CsAgSe (P4/nmm)

CsAgSe was modelled from KAgSe (P4/nmm) by replacing K by Cs.

How was it computed?
Structure relaxed by HSE06 in the program VASP. Relaxed separately: r2SCAN (VASP), r2SCAN+SOC (VASP) and the machine-learned potential PET-MAD-S 1.6.

Computing times, on virtual CPUs of a shared Intel Xeon server
Method | k-points | One run
HSE06 (VASP) | 5×5×3 | 4.1 min on 8 CPUs
r2SCAN (VASP) | 5×5×3 | 1.7 min on 1 CPU
r2SCAN+SOC (VASP) | 5×5×3 | 5.2 min on 2 CPUs
r2SCANh (VASP) | 4×4×2 | 2.1 min on 12 CPUs
PET-MAD-S 1.6 | n/a | under 1 s on 1 CPU
One run is the wall time to compute the 6-atom cell from scratch, at fixed geometry with those k-points, plus any analysis of its bands, orbitals and charges, which differs between methods. Semilocal runs correct the energies, forces and stresses of HSE06 (VASP) and r2SCANh (VASP) for a coarse k-mesh, and a single run's time leaves them out.

Where are the atoms?
Tetragonal, P4/nmm (No. 129, origin choice 1), with a = 4.743 Å, c = 8.329 Å
Cs 2c (1/2, 0, 0.337)
Se 2c (0, 1/2, 0.183)
Ag 2a (0, 0, 0)

What does the calculation predict?
Property | Method and value
Band gap (eV) | HSE06 gives 1.59, r2SCAN gives 1.18, r2SCAN+SOC gives 1.09
Formation energy (eV/atom) | HSE06 gives −0.755, r2SCAN gives −0.781, PET-MAD-S 1.6 gives −0.788
Volume per atom (Å³) | HSE06 gives 31.23, r2SCAN gives 30.90, r2SCAN+SOC gives 30.87, PET-MAD-S 1.6 gives 30.63
Bulk modulus (GPa) | PET-MAD-S 1.6 gives 23
Harmonic-mean electron mass (m_e) | r2SCAN gives 0.215
Shear modulus (GPa) | PET-MAD-S 1.6 gives 11
Debye temperature from elasticity (K) | PET-MAD-S 1.6 gives 147
Highest TO phonon at Γ (cm⁻¹) | r2SCAN gives 130, PET-MAD-S 1.6 gives 130

In HSE06 the gap is indirect. All-electron LDA (VWN) in the program FLEUR disagrees on the band gap, giving 0.47 eV. LDA in the program GPAW disagrees on the volume per atom, giving 27.69 Å³.

What is known of its stability?
At 0 K, PBEsol in the program VASP finds no imaginary vibration at the zone centre.